Relaxed structures: LaI

In LaI, every I atom was replaced by P or Te. Each began in the structure of LaI, and the atoms and the lattice relaxed within its symmetry.

LaI (P63/mmc), relaxed in r2SCAN (VASP):
{"group": "P6_3/mmc", "cell": {"a": 3.975, "c": 9.775}, "sites": [["I", "2c", "1/3", "2/3", 0.25], ["La", "2a", 0, 0, 0]]}

LaP (P63/mmc), relaxed in r2SCAN (VASP):
{"group": "P6_3/mmc", "cell": {"a": 4.221, "c": 7.415}, "sites": [["La", "2a", 0, 0, 0], ["P", "2c", "1/3", "2/3", 0.25]]}

LaP (P63/mmc), relaxed in PBEsol (VASP):
{"group": "P6_3/mmc", "cell": {"a": 4.16, "c": 7.334}, "sites": [["La", "2a", 0, 0, 0], ["P", "2c", "1/3", "2/3", 0.25]]}

LaTe (P63/mmc), relaxed in r2SCAN (VASP):
{"group": "P6_3/mmc", "cell": {"a": 4.488, "c": 8.022}, "sites": [["La", "2a", 0, 0, 0], ["Te", "2c", "1/3", "2/3", 0.25]]}
